Relaxed structures: Mg2SiO4

One point defect at a time was put into Mg2SiO4: O vacancy; Mg vacancy; Si vacancy. The perfect cell has 28 atoms. Its lattice was held, and the atoms relaxed.

A neutral O vacancy in Mg2SiO4 (Fd-3m), 28-atom cell, relaxed in r2SCAN (VASP):
27
Lattice="0 -4.026 -4.026 0 -4.026 4.026 -8.052 0 0" pbc="T T T"
Mg -7.056 -3.025 -3.009
O -1.041 -2.993 -2.966
O -5.065 -5.081 -1.046
Mg -3.012 -5.018 -1.039
O -0.971 -4.999 -0.95
Mg -5.02 -3.019 -1.007
O -2.976 -2.997 -1.029
O -1.041 -1.06 -1.033
Mg -7.056 -1.017 -1.001
O -7.082 -3.076 -0.95
Si -0.008 -4.03 0.004
O -4.978 -7.077 0.956
O -7.094 -4.99 0.964
Mg -5.063 -5.028 1.002
O -0.971 -3.076 0.973
Mg -3.012 -2.987 0.992
O -3.068 -0.952 0.952
Mg -0.999 -1.007 1.007
O -5.065 -2.98 1.055
O -6.985 -1.059 1.059
Si -2.064 -5.988 1.962
Si -6.033 -2.021 2.021
O -6.991 -2.979 2.979
Mg -1.008 -3.036 3.036
O -4.978 -4.982 3.051
O -3.068 -3.051 3.051
Si -4.021 -4.017 4.017

A neutral Mg vacancy in Mg2SiO4 (Fd-3m), 28-atom cell, spin-polarized, relaxed in r2SCAN (VASP):
{"group": "P2/m", "cell": {"a": 5.694, "b": 5.694, "c": 8.052, "beta": 90.0}, "sites": [["Mg", "1a", 0, 0, 0], ["Mg", "1d", 0.5, 0, 0], ["Mg", "1f", 0, 0.5, 0.5], ["Mg", "4o", 0.2668, 0.254, 0.2595], ["O", "2m", 0.0013, 0, 0.2496], ["O", "2m", 0.4808, 0, 0.7446], ["O", "2n", 0.0032, 0.5, 0.758], ["O", "2n", 0.4786, 0.5, 0.7643], ["O", "4o", 0.2316, 0.2312, 0.5109], ["O", "4o", 0.2487, 0.2611, 0.9981], ["Si", "2m", 0.2369, 0, 0.6339], ["Si", "2n", 0.2392, 0.5, 0.8795]]}

A neutral Si vacancy in Mg2SiO4 (Fd-3m), 28-atom cell, relaxed in r2SCAN (VASP):
{"group": "P-4m2", "cell": {"a": 5.694, "c": 8.052}, "sites": [["Mg", "4j", 0, 0.2595, 0.3804], ["Mg", "4k", 0.2879, 0.5, 0.1392], ["O", "4j", 0, 0.2552, 0.6402], ["O", "4j", 0, 0.3573, 0.143], ["O", "4k", 0.2375, 0.5, 0.8715], ["O", "4k", 0.2632, 0.5, 0.3886], ["Si", "1c", 0.5, 0.5, 0.5], ["Si", "2g", 0, 0.5, 0.7558]]}
